Relaxed structures: InGaZnO4

A uniaxial stress strained InGaZnO4 along [0001]. Positive strain is tensile. Indices refer to the conventional cell of the ordered crystal (R3m). The atoms and the rest of the lattice relaxed, so that the only stress is the imposed one.

InGaZnO4 (R3m), -4.5% uniaxial strain along [0001], relaxed in PBEsol (VASP):
{"group": "R3m", "cell": {"a": 3.371, "c": 24.642}, "sites": [["Ga", "3a", 0, 0, 0.7873], ["In", "3a", 0, 0, 0.0023], ["O", "3a", 0, 0, 0.1218], ["O", "3a", 0, 0, 0.2958], ["O", "3a", 0, 0, 0.7103], ["O", "3a", 0, 0, 0.8655], ["Zn", "3a", 0, 0, 0.217]]}

InGaZnO4 (R3m), -4.5% uniaxial strain along [0001], other dimensions held, relaxed in PBEsol (VASP):
{"group": "R3m", "cell": {"a": 3.318, "c": 24.642}, "sites": [["Ga", "3a", 0, 0, 0.2127], ["In", "3a", 0, 0, 0.9976], ["O", "3a", 0, 0, 0.1347], ["O", "3a", 0, 0, 0.2894], ["O", "3a", 0, 0, 0.7046], ["O", "3a", 0, 0, 0.8784], ["Zn", "3a", 0, 0, 0.7826]]}
